Relaxed structures: Pd2AuSn4

One point defect at a time was put into Pd2AuSn4: Au-on-Pd antisite; Sn vacancy (6-fold site); Sn-on-Au antisite. The perfect cell has 28 atoms. Its lattice was held, and the atoms relaxed.

A neutral Au-on-Pd antisite in Pd2AuSn4 (R-3m), 28-atom cell, relaxed in r2SCAN:
{"group": "R3m", "cell": {"a": 8.738, "c": 27.892}, "sites": [["Au", "3a", 0, 0, 0.5003], ["Au", "3a", 0, 0, 0.5998], ["Au", "9b", 0.0016, 0.5008, 0.4995], ["Pd", "3a", 0, 0, 0.401], ["Pd", "9b", 0.1669, 0.3339, 0.7336], ["Pd", "9b", 0.1674, 0.3349, 0.9326], ["Sn", "3a", 0, 0, 0.1148], ["Sn", "3a", 0, 0, 0.3009], ["Sn", "3a", 0, 0, 0.702], ["Sn", "3a", 0, 0, 0.8842], ["Sn", "9b", 0.0008, 0.5004, 0.1157], ["Sn", "9b", 0.0078, 0.5039, 0.8832], ["Sn", "9b", 0.1676, 0.3352, 0.0334], ["Sn", "9b", 0.1707, 0.3414, 0.6344]]}

A neutral Au-on-Pd antisite in Pd2AuSn4 (R-3m), 28-atom cell, relaxed in PBEsol:
{"group": "R3m", "cell": {"a": 8.691, "c": 27.677}, "sites": [["Au", "3a", 0, 0, 0.5003], ["Au", "3a", 0, 0, 0.5996], ["Au", "9b", 0.0019, 0.5009, 0.4995], ["Pd", "3a", 0, 0, 0.4012], ["Pd", "9b", 0.167, 0.334, 0.7338], ["Pd", "9b", 0.1674, 0.3349, 0.9323], ["Sn", "3a", 0, 0, 0.1152], ["Sn", "3a", 0, 0, 0.3007], ["Sn", "3a", 0, 0, 0.7021], ["Sn", "3a", 0, 0, 0.8839], ["Sn", "9b", 0.0009, 0.5005, 0.1159], ["Sn", "9b", 0.0077, 0.5039, 0.883], ["Sn", "9b", 0.1676, 0.3352, 0.0336], ["Sn", "9b", 0.1708, 0.3415, 0.6342]]}

A neutral Sn vacancy (6-fold site) in Pd2AuSn4 (R-3m), 28-atom cell, relaxed in r2SCAN:
{"group": "R3m", "cell": {"a": 8.738, "c": 27.892}, "sites": [["Au", "3a", 0, 0, 0.5002], ["Au", "9b", 0.1724, 0.3447, 0.8335], ["Pd", "3a", 0, 0, 0.4035], ["Pd", "3a", 0, 0, 0.5977], ["Pd", "9b", 0.0079, 0.5039, 0.4002], ["Pd", "9b", 0.1726, 0.3451, 0.9329], ["Sn", "3a", 0, 0, 0.1099], ["Sn", "3a", 0, 0, 0.3039], ["Sn", "3a", 0, 0, 0.6953], ["Sn", "9b", 0.0001, 0.5, 0.7004], ["Sn", "9b", 0.0017, 0.5009, 0.885], ["Sn", "9b", 0.1702, 0.3404, 0.4514], ["Sn", "9b", 0.1704, 0.3409, 0.6317]]}

A neutral Sn vacancy (6-fold site) in Pd2AuSn4 (R-3m), 28-atom cell, relaxed in PBEsol:
{"group": "R3m", "cell": {"a": 8.691, "c": 27.677}, "sites": [["Au", "3a", 0, 0, 0.0003], ["Au", "9b", 0.1721, 0.3441, 0.3335], ["Pd", "3a", 0, 0, 0.0978], ["Pd", "3a", 0, 0, 0.9036], ["Pd", "9b", 0.0074, 0.5037, 0.9004], ["Pd", "9b", 0.1725, 0.3449, 0.4325], ["Sn", "3a", 0, 0, 0.1957], ["Sn", "3a", 0, 0, 0.6109], ["Sn", "3a", 0, 0, 0.8036], ["Sn", "9b", 0.0011, 0.5006, 0.3847], ["Sn", "9b", 0.1667, 0.3333, 0.5339], ["Sn", "9b", 0.1701, 0.3401, 0.9516], ["Sn", "9b", 0.1709, 0.3418, 0.1313]]}

A neutral Sn-on-Au antisite in Pd2AuSn4 (R-3m), 28-atom cell, relaxed in r2SCAN:
{"group": "R-3m", "cell": {"a": 8.738, "c": 27.892}, "sites": [["Au", "9e", 0, 0.5, 0], ["Pd", "6c", 0, 0, 0.0972], ["Pd", "18h", 0.0008, 0.5004, 0.8996], ["Sn", "3a", 0, 0, 0], ["Sn", "6c", 0, 0, 0.1974], ["Sn", "6c", 0, 0, 0.3852], ["Sn", "18h", 0.0001, 0.5001, 0.7999], ["Sn", "18h", 0.0167, 0.5083, 0.3863]]}

A neutral Sn-on-Au antisite in Pd2AuSn4 (R-3m), 28-atom cell, relaxed in PBEsol:
{"group": "R-3m", "cell": {"a": 8.691, "c": 27.677}, "sites": [["Au", "9e", 0, 0.5, 0], ["Pd", "6c", 0, 0, 0.097], ["Pd", "18h", 0.0006, 0.5003, 0.8998], ["Sn", "3a", 0, 0, 0], ["Sn", "6c", 0, 0, 0.1976], ["Sn", "6c", 0, 0, 0.3848], ["Sn", "18h", 0.0002, 0.5001, 0.7997], ["Sn", "18h", 0.0168, 0.5084, 0.3861]]}
